Relaxed structures: Ta2NbVO10

In Ta2NbVO10, every V atom was replaced by P, As or Sb. Each began in the structure of Ta2NbVO10, and the atoms and the lattice relaxed within its symmetry.

Ta2NbPO10 (Cm), held on the lattice of Ta2NbVO10, relaxed in PBEsol (VASP):
{"group": "Cm", "cell": {"a": 7.622, "b": 7.533, "c": 6.788, "beta": 108.42}, "sites": [["Nb", "2a", 0.4368, 0, 0.2278], ["O", "2a", 0.0056, 0, 0.5027], ["O", "2a", 0.1742, 0.5, 0.1713], ["O", "2a", 0.1756, 0, 0.1092], ["O", "2a", 0.3463, 0, 0.8582], ["O", "2a", 0.3636, 0.5, 0.8725], ["O", "2a", 0.4171, 0, 0.5032], ["O", "4b", 0.0782, 0.306, 0.7919], ["O", "4b", 0.4662, 0.2505, 0.2272], ["P", "2a", 0.0023, 0.5, 0.7457], ["Ta", "2a", 0.0697, 0, 0.7853], ["Ta", "2a", 0.4201, 0.5, 0.186]]}
